AgCu3In2 (P3m1)

This crystal was modelled from AgCu3Al2 (P3m1; itself made from Cu by substitution) by replacing Al by In.

Method
The geometry is from r2SCAN (our DFT code, 500 eV cutoff) under symmetry constraints. Values from PBEsol (our DFT code) follow a separate relaxation.

Computing times, on virtual CPUs of a shared AMD EPYC server
Method | k-points | One run
r2SCAN (our DFT code) | 14×14×3 | 86 s on 1 CPU
PBEsol (our DFT code) | 14×14×3 | 52 s on 1 CPU
r2SCAN-L (VASP) | 14×14×3 | not given
SCAN (VASP) | 14×14×3 | not given
HSE06 (our DFT code) | 11×11×3 | 58 s on 6 CPUs
One run is the wall time to compute the 6-atom cell from scratch, at fixed geometry with those k-points, plus any analysis of its bands, orbitals and charges, which differs between methods.

A machine-learned potential finds that this structure, once disturbed, distorts and gains at least 126 meV per atom. The plasma energy is the unscreened one, from the bands' slopes on the Fermi surface, which was sampled on a fine grid of its own, and not on the k-mesh. It is not the plasmon's energy, which is shifted by transitions between bands. Among metals that have been measured, Drude fits to optical data mostly come within 10% of such values for simple and noble metals. They are up to about 40% lower for transition metals and their compounds, and lower still for strongly correlated ones. The mean over directions is a root mean square. The product ρλ of resistivity and mean free path follows from the Fermi surface alone, which was sampled on a fine grid of its own, and not on the k-mesh. It assumes one mean free path λ for all electrons, and gives neither ρ nor λ by itself. The smaller it is, the less resistivity a thin film's or wire's surfaces add. As a guide to real films it is rough: among metals that have been measured, fits to resistivity against thickness match it for some, and are larger for most, at times tenfold. The mean over directions is a harmonic one.

Structure
{"space_group": "P3m1 (No. 156)", "abc_angstrom": [2.985, 2.985, 12.875], "angles": [90, 90, 120], "sites": [["In", "1a", 0, 0, 0.0065], ["In", "1a", 0, 0, 0.4849], ["Cu", "1b", 0.3333, 0.6667, 0.1759], ["Cu", "1c", 0.6667, 0.3333, 0.3147], ["Cu", "1c", 0.6667, 0.3333, 0.8389], ["Ag", "1b", 0.3333, 0.6667, 0.679]]}

Stability
At 0 K, PBEsol finds no imaginary vibration at the zone centre, though the machine-learned potential PET-OMat-S finds almost no stiffness against one strain. In r2SCAN it is unstable against its elements.

Properties
Property | Method and value
Formation energy (eV/atom) | r2SCAN gives 0.202, PBEsol gives 0.199
Volume per atom (Å³) | r2SCAN gives 16.56, PBEsol gives 16.16
Drude plasma energy (mean over directions), in eV | r2SCAN gives 8.07, PBEsol gives 7.97
Resistivity times mean free path, ρλ (mean over directions), in 10⁻¹⁶ Ω m² | r2SCAN gives 8.96, PBEsol gives 8.73

It has no band gap in r2SCAN. It has none in HSE06 either.